Relaxed structures: Ba2VO4

In Ba2VO4, one O atom in 16 (site 3 of 4) was replaced by P, Cl or Se. All runs used one cell of 28 atoms, in which the atoms and the lattice relaxed.

Ba2VO4 (P21/c), spin-polarized, relaxed in r2SCAN:
{"group": "P2_1/c", "cell": {"a": 6.124, "b": 7.689, "c": 11.636, "beta": 117.96}, "sites": [["Ba", "4e", 0.0275, 0.0044, 0.3034], ["Ba", "4e", 0.3172, 0.6561, 0.5757], ["O", "4e", 0.142, 0.1786, 0.1353], ["O", "4e", 0.2452, 0.1738, 0.9266], ["O", "4e", 0.292, 0.5074, 0.0839], ["O", "4e", 0.3366, 0.7397, 0.3329], ["V", "4e", 0.3394, 0.2193, 0.5814]]}

Ba2VO4 (P21/c), spin-polarized, relaxed in PBEsol:
{"group": "P2_1/c", "cell": {"a": 6.047, "b": 7.615, "c": 11.518, "beta": 117.47}, "sites": [["Ba", "4e", 0.0257, 0.0042, 0.3027], ["Ba", "4e", 0.3128, 0.6551, 0.5729], ["O", "4e", 0.1458, 0.176, 0.1379], ["O", "4e", 0.2441, 0.1739, 0.9263], ["O", "4e", 0.2869, 0.5093, 0.0783], ["O", "4e", 0.3355, 0.7385, 0.3308], ["V", "4e", 0.3409, 0.2178, 0.5819]]}

P substituting for O (site 3 of 4) in Ba2VO4 (P21/c), 1 in 16, spin-polarized, relaxed in r2SCAN:
28
Lattice="5.9744 -0.0388 -0.1166 -0.0502 7.9696 0.0394 0.4799 0.0478 10.5543" pbc="T T T"
O 1.383 3.938 0.823
V 1.485 5.695 0.796
O 4.252 1.508 0.878
Ba 1.485 1.285 0.957
O 0.096 6.577 1.468
O 2.987 6.173 1.67
Ba 4.614 3.987 1.947
Ba 4.593 0.066 3.05
O 0.159 2.463 3.682
O 1.89 0.203 3.833
O 3.065 2.867 3.814
Ba 1.794 5.43 4.299
O 4.868 5.632 4.295
V 1.693 1.867 4.43
Ba 4.811 2.938 5.815
V 4.795 5.951 6.014
O 1.544 2.366 6.135
P 4.691 0.07 6.389
O 3.373 5.159 6.597
O 0.312 5.41 6.778
Ba 1.708 7.981 7.566
Ba 1.788 3.855 8.491
O 3.273 1.68 9.12
O 6.349 1.455 9.195
O 4.989 3.993 9.557
O 2.073 6.321 9.641
V 4.84 2.214 9.739
Ba 4.825 6.683 9.777

P substituting for O (site 3 of 4) in Ba2VO4 (P21/c), 1 in 16, spin-polarized, relaxed in PBEsol:
28
Lattice="5.9169 -0.0643 -0.2115 -0.0814 7.9074 0.2105 0.3091 0.2709 10.5645" pbc="T T T"
O 4.364 1.621 0.896
O 1.164 3.981 0.931
V 1.387 5.711 0.884
Ba 1.353 1.363 1.022
O -0.003 6.584 1.536
O 2.874 6.244 1.673
Ba 4.549 4.068 2.04
Ba 4.441 7.934 3.236
O 0.108 2.382 3.644
O 1.775 0.213 3.693
O 2.994 2.789 3.726
V 1.64 1.857 4.365
O 4.913 5.522 4.351
Ba 1.776 5.524 4.593
Ba 4.757 2.831 5.707
O 1.425 2.439 6.042
V 4.782 5.861 6.115
P 4.17 7.922 6.508
O 3.487 4.842 6.692
O 0.514 5.71 6.9
Ba 1.438 0.29 7.556
Ba 1.79 4.092 8.531
O 6.021 1.879 9.023
O 3.109 1.765 9.213
V 4.582 2.512 9.804
O 4.411 4.252 9.824
O 1.819 6.5 9.754
Ba 4.467 6.974 9.841

Cl substituting for O (site 3 of 4) in Ba2VO4 (P21/c), 1 in 16, spin-polarized, relaxed in r2SCAN:
28
Lattice="6.1306 -0.0159 -0.0295 -0.0204 7.8862 -0.0002 0.6439 -0.0002 10.405" pbc="T T T"
Ba 1.496 1.313 0.782
O 4.212 1.42 0.792
V 1.578 5.702 0.803
O 1.268 3.961 0.938
O 0.105 6.558 1.33
O 3.136 6.023 1.633
Ba 4.836 3.899 1.952
Ba 4.608 7.849 3.011
O 0.238 1.983 3.512
O 3.248 2.558 3.782
O 5.281 5.354 4.169
V 1.781 1.711 4.383
Ba 1.918 5.21 4.374
O 2.165 7.856 4.412
Ba 4.955 2.946 5.778
V 5.076 5.939 5.862
O 1.487 2.512 5.963
O 3.536 5.186 6.501
Cl 4.937 0.196 6.691
O 0.485 5.629 6.809
Ba 1.945 0.015 7.339
Ba 1.897 3.957 8.312
O 3.506 1.864 8.827
O 6.617 1.422 9.06
O 5.37 3.951 9.516
V 5.086 2.19 9.565
O 2.493 6.431 9.572
Ba 5.164 6.562 9.614

Cl substituting for O (site 3 of 4) in Ba2VO4 (P21/c), 1 in 16, spin-polarized, relaxed in PBEsol:
28
Lattice="6.0367 -0.0049 -0.0364 -0.0059 7.7465 0.0821 0.6232 0.1094 10.5111" pbc="T T T"
Ba 1.473 1.304 0.783
O 4.217 1.421 0.818
O 1.278 3.875 0.846
V 1.559 5.6 0.86
O 0.149 6.463 1.503
O 3.059 6.007 1.732
Ba 4.774 3.868 2.017
Ba 4.557 7.711 3.13
O 0.248 1.989 3.474
O 3.13 2.594 3.699
O 5.17 5.217 4.301
V 1.744 1.713 4.389
Ba 1.904 5.171 4.521
O 2.186 7.767 4.611
Ba 4.831 2.879 5.709
O 1.501 2.471 5.986
V 5.028 5.846 6.001
O 3.518 5.056 6.602
O 0.596 5.639 6.825
Cl 4.84 0.212 6.964
Ba 1.878 0.133 7.428
Ba 1.87 3.989 8.407
O 3.439 1.928 9.005
O 6.517 1.593 9.152
V 5.002 2.335 9.712
O 5.233 4.085 9.741
O 2.354 6.395 9.721
Ba 5.067 6.66 9.896

Se substituting for O (site 3 of 4) in Ba2VO4 (P21/c), 1 in 16, spin-polarized, relaxed in r2SCAN:
28
Lattice="6.0868 -0.0365 -0.1124 -0.046 7.9975 0.0497 0.4974 0.0635 10.4856" pbc="T T T"
O 4.274 1.481 0.811
V 1.506 5.791 0.818
Ba 1.483 1.399 0.913
O 1.257 4.045 0.992
O 0.061 6.632 1.429
O 3.07 6.17 1.613
Ba 4.738 3.99 1.941
Ba 4.576 7.988 3.084
O 0.2 2.19 3.551
O 3.174 2.62 3.722
O 1.995 0.02 4.103
O 5.092 5.507 4.217
Ba 1.821 5.363 4.316
V 1.745 1.753 4.381
Ba 4.953 2.918 5.655
O 1.51 2.457 6.014
V 4.95 5.895 5.977
O 3.494 5.08 6.475
Se 4.727 0.109 6.561
O 0.449 5.537 6.7
Ba 1.743 0.157 7.501
Ba 1.843 4.008 8.423
O 3.314 1.877 9.011
O 6.466 1.654 9.107
O 5.034 4.108 9.599
O 2.207 6.523 9.638
V 4.906 2.324 9.655
Ba 4.905 6.784 9.78

Se substituting for O (site 3 of 4) in Ba2VO4 (P21/c), 1 in 16, spin-polarized, relaxed in PBEsol:
28
Lattice="6.0024 -0.0279 -0.1098 -0.0348 7.8923 0.0492 0.4944 0.0629 10.4425" pbc="T T T"
O 4.243 1.487 0.835
V 1.497 5.724 0.808
Ba 1.451 1.379 0.871
O 1.248 3.99 0.884
O 0.102 6.606 1.447
O 3.005 6.165 1.641
Ba 4.681 3.965 1.929
Ba 4.533 7.874 3.103
O 0.247 2.201 3.479
O 3.102 2.599 3.647
O 5.03 5.417 4.169
O 1.911 7.897 4.309
V 1.726 1.738 4.354
Ba 1.812 5.286 4.367
Ba 4.888 2.923 5.605
V 4.893 5.845 5.93
O 1.526 2.388 5.986
O 3.427 5.013 6.466
Se 4.672 0.16 6.557
O 0.483 5.456 6.683
Ba 1.72 0.082 7.426
Ba 1.859 3.941 8.347
O 3.276 1.787 9.01
O 6.374 1.617 9.063
V 4.845 2.297 9.636
O 4.918 4.068 9.603
O 2.155 6.382 9.574
Ba 4.843 6.719 9.725
